Relaxed structures: Sr2ZnAsBi

In Sr2ZnAsBi, a fraction x of the As atoms was replaced by Sb. Every composition used one cell of 10 atoms with 2 of these sites, and the atoms and the lattice relaxed.

Sr2ZnAsBi (Cmc21), relaxed in N12 (VASP):
{"group": "Cmc2_1", "cell": {"a": 4.471, "b": 18.463, "c": 7.338}, "sites": [["As", "4a", 0, 0.4289, 0.2894], ["Bi", "4a", 0, 0.1661, 0.278], ["Sr", "4a", 0, 0.0062, 0.5245], ["Sr", "4a", 0, 0.1917, 0.7753], ["Zn", "4a", 0, 0.3715, 0.5879]]}

Sr2ZnAsBi (Cmc21), relaxed in PBE0 (our DFT code):
{"group": "Cmc2_1", "cell": {"a": 4.481, "b": 18.773, "c": 7.414}, "sites": [["As", "4a", 0, 0.4287, 0.2046], ["Bi", "4a", 0, 0.1664, 0.2258], ["Sr", "4a", 0, 0.0103, 0.9779], ["Sr", "4a", 0, 0.1921, 0.7311], ["Zn", "4a", 0, 0.3734, 0.9056]]}

Sr4Zn2SbAsBi2 (Cm), relaxed in PBEsol (our DFT code):
{"group": "Cm", "cell": {"a": 18.59, "b": 4.528, "c": 7.408, "beta": 90.15}, "sites": [["As", "2a", 0.4265, 0, 0.2112], ["Bi", "2a", 0.1668, 0, 0.222], ["Bi", "2a", 0.3351, 0.5, 0.73], ["Sb", "2a", 0.0704, 0.5, 0.7177], ["Sr", "2a", 0.0076, 0, 0.992], ["Sr", "2a", 0.1984, 0, 0.7221], ["Sr", "2a", 0.3059, 0.5, 0.2202], ["Sr", "2a", 0.4863, 0.5, 0.4766], ["Zn", "2a", 0.1254, 0.5, 0.3932], ["Zn", "2a", 0.3774, 0, 0.9047]]}

Sr4Zn2SbAsBi2 (Cm), relaxed in N12 (VASP):
{"group": "Cm", "cell": {"a": 18.553, "b": 4.563, "c": 7.441, "beta": 90.26}, "sites": [["As", "2a", 0.4262, 0, 0.2144], ["Bi", "2a", 0.1658, 0, 0.22], ["Bi", "2a", 0.3361, 0.5, 0.7275], ["Sb", "2a", 0.0708, 0.5, 0.7228], ["Sr", "2a", 0.0034, 0, 0.9887], ["Sr", "2a", 0.1979, 0, 0.7152], ["Sr", "2a", 0.3064, 0.5, 0.2158], ["Sr", "2a", 0.4908, 0.5, 0.4738], ["Zn", "2a", 0.1281, 0.5, 0.4001], ["Zn", "2a", 0.3744, 0, 0.9117]]}

Sr4Zn2SbAsBi2 (Cm), relaxed in PBE0 (our DFT code):
{"group": "Cm", "cell": {"a": 18.929, "b": 4.562, "c": 7.533, "beta": 90.1}, "sites": [["As", "2a", 0.4262, 0, 0.2068], ["Bi", "2a", 0.1669, 0, 0.2233], ["Bi", "2a", 0.3352, 0.5, 0.7318], ["Sb", "2a", 0.0707, 0.5, 0.7123], ["Sr", "2a", 0.0085, 0, 0.9901], ["Sr", "2a", 0.1979, 0, 0.7272], ["Sr", "2a", 0.3064, 0.5, 0.2229], ["Sr", "2a", 0.4852, 0.5, 0.476], ["Zn", "2a", 0.1273, 0.5, 0.3936], ["Zn", "2a", 0.3757, 0, 0.9058]]}

Sr2ZnSbBi (Cmc21), relaxed in PBEsol (our DFT code):
{"group": "Cmc2_1", "cell": {"a": 4.702, "b": 17.649, "c": 7.638}, "sites": [["Bi", "4a", 0, 0.1663, 0.2663], ["Sb", "4a", 0, 0.434, 0.2185], ["Sr", "4a", 0, 0.0213, 0.0041], ["Sr", "4a", 0, 0.2033, 0.7046], ["Zn", "4a", 0, 0.4133, 0.8514]]}

Sr2ZnSbBi (Cmc21), relaxed in PBE0 (our DFT code):
{"group": "Cmc2_1", "cell": {"a": 4.726, "b": 17.862, "c": 7.835}, "sites": [["Bi", "4a", 0, 0.1664, 0.2689], ["Sb", "4a", 0, 0.4353, 0.2181], ["Sr", "4a", 0, 0.0235, 0.0053], ["Sr", "4a", 0, 0.2026, 0.6962], ["Zn", "4a", 0, 0.4118, 0.8565]]}
